Relaxed structures: Al3BN2P2

Hydrostatic pressure was applied to Al3BN2P2. The atoms and the lattice relaxed at each pressure.

Al3BN2P2 (P-4m2), relaxed in MS2 (VASP):
{"group": "P-4m2", "cell": {"a": 3.319, "c": 9.289}, "sites": [["Al", "1b", 0.5, 0.5, 0], ["Al", "2e", 0, 0, 0.2139], ["B", "1c", 0.5, 0.5, 0.5], ["N", "2g", 0, 0.5, 0.1051], ["P", "2g", 0, 0.5, 0.6179]]}

Al3BN2P2 (P-4m2), relaxed in optB88-vdW (SIESTA):
{"group": "P-4m2", "cell": {"a": 3.361, "c": 9.443}, "sites": [["Al", "1b", 0.5, 0.5, 0], ["Al", "2e", 0, 0, 0.215], ["B", "1c", 0.5, 0.5, 0.5], ["N", "2g", 0, 0.5, 0.1055], ["P", "2g", 0, 0.5, 0.6183]]}

Al3BN2P2 (P-4m2), at 4 GPa, relaxed in r2SCAN (VASP):
{"group": "P-4m2", "cell": {"a": 3.295, "c": 9.241}, "sites": [["Al", "1b", 0.5, 0.5, 0], ["Al", "2e", 0, 0, 0.2138], ["B", "1c", 0.5, 0.5, 0.5], ["N", "2g", 0, 0.5, 0.1053], ["P", "2g", 0, 0.5, 0.6177]]}

Al3BN2P2 (P-4m2), at 4 GPa, relaxed in PBEsol (VASP):
{"group": "P-4m2", "cell": {"a": 3.295, "c": 9.232}, "sites": [["Al", "1b", 0.5, 0.5, 0], ["Al", "2e", 0, 0, 0.2135], ["B", "1c", 0.5, 0.5, 0.5], ["N", "2g", 0, 0.5, 0.1052], ["P", "2g", 0, 0.5, 0.6168]]}

Al3BN2P2 (P-4m2), at 4 GPa, relaxed in MS2 (VASP):
{"group": "P-4m2", "cell": {"a": 3.295, "c": 9.202}, "sites": [["Al", "1b", 0.5, 0.5, 0], ["Al", "2e", 0, 0, 0.2134], ["B", "1c", 0.5, 0.5, 0.5], ["N", "2g", 0, 0.5, 0.1049], ["P", "2g", 0, 0.5, 0.6179]]}

Al3BN2P2 (P-4m2), at 4 GPa, relaxed in optB88-vdW (SIESTA):
{"group": "P-4m2", "cell": {"a": 3.332, "c": 9.348}, "sites": [["Al", "1b", 0.5, 0.5, 0], ["Al", "2e", 0, 0, 0.2145], ["B", "1c", 0.5, 0.5, 0.5], ["N", "2g", 0, 0.5, 0.1054], ["P", "2g", 0, 0.5, 0.6182]]}

Al3BN2P2 (P-4m2), at 8 GPa, relaxed in r2SCAN (VASP):
{"group": "P-4m2", "cell": {"a": 3.272, "c": 9.164}, "sites": [["Al", "1b", 0.5, 0.5, 0], ["Al", "2e", 0, 0, 0.2135], ["B", "1c", 0.5, 0.5, 0.5], ["N", "2g", 0, 0.5, 0.1052], ["P", "2g", 0, 0.5, 0.6176]]}

Al3BN2P2 (P-4m2), at 8 GPa, relaxed in PBEsol (VASP):
{"group": "P-4m2", "cell": {"a": 3.272, "c": 9.15}, "sites": [["Al", "1b", 0.5, 0.5, 0], ["Al", "2e", 0, 0, 0.2131], ["B", "1c", 0.5, 0.5, 0.5], ["N", "2g", 0, 0.5, 0.105], ["P", "2g", 0, 0.5, 0.6167]]}

Al3BN2P2 (P-4m2), at 8 GPa, relaxed in MS2 (VASP):
{"group": "P-4m2", "cell": {"a": 3.273, "c": 9.123}, "sites": [["Al", "1b", 0.5, 0.5, 0], ["Al", "2e", 0, 0, 0.213], ["B", "1c", 0.5, 0.5, 0.5], ["N", "2g", 0, 0.5, 0.1048], ["P", "2g", 0, 0.5, 0.6178]]}

Al3BN2P2 (P-4m2), at 8 GPa, relaxed in optB88-vdW (SIESTA):
{"group": "P-4m2", "cell": {"a": 3.306, "c": 9.264}, "sites": [["Al", "1b", 0.5, 0.5, 0], ["Al", "2e", 0, 0, 0.2141], ["B", "1c", 0.5, 0.5, 0.5], ["N", "2g", 0, 0.5, 0.1053], ["P", "2g", 0, 0.5, 0.6181]]}

Al3BN2P2 (P-4m2), at 12 GPa, relaxed in r2SCAN (VASP):
{"group": "P-4m2", "cell": {"a": 3.251, "c": 9.092}, "sites": [["Al", "1b", 0.5, 0.5, 0], ["Al", "2e", 0, 0, 0.2132], ["B", "1c", 0.5, 0.5, 0.5], ["N", "2g", 0, 0.5, 0.1051], ["P", "2g", 0, 0.5, 0.6175]]}

Al3BN2P2 (P-4m2), at 12 GPa, relaxed in PBEsol (VASP):
{"group": "P-4m2", "cell": {"a": 3.251, "c": 9.073}, "sites": [["Al", "1b", 0.5, 0.5, 0], ["Al", "2e", 0, 0, 0.2127], ["B", "1c", 0.5, 0.5, 0.5], ["N", "2g", 0, 0.5, 0.1049], ["P", "2g", 0, 0.5, 0.6167]]}

Al3BN2P2 (P-4m2), at 12 GPa, relaxed in MS2 (VASP):
{"group": "P-4m2", "cell": {"a": 3.252, "c": 9.05}, "sites": [["Al", "1b", 0.5, 0.5, 0], ["Al", "2e", 0, 0, 0.2126], ["B", "1c", 0.5, 0.5, 0.5], ["N", "2g", 0, 0.5, 0.1047], ["P", "2g", 0, 0.5, 0.6177]]}

Al3BN2P2 (P-4m2), at 12 GPa, relaxed in optB88-vdW (SIESTA):
{"group": "P-4m2", "cell": {"a": 3.283, "c": 9.185}, "sites": [["Al", "1b", 0.5, 0.5, 0], ["Al", "2e", 0, 0, 0.2136], ["B", "1c", 0.5, 0.5, 0.5], ["N", "2g", 0, 0.5, 0.1051], ["P", "2g", 0, 0.5, 0.6181]]}
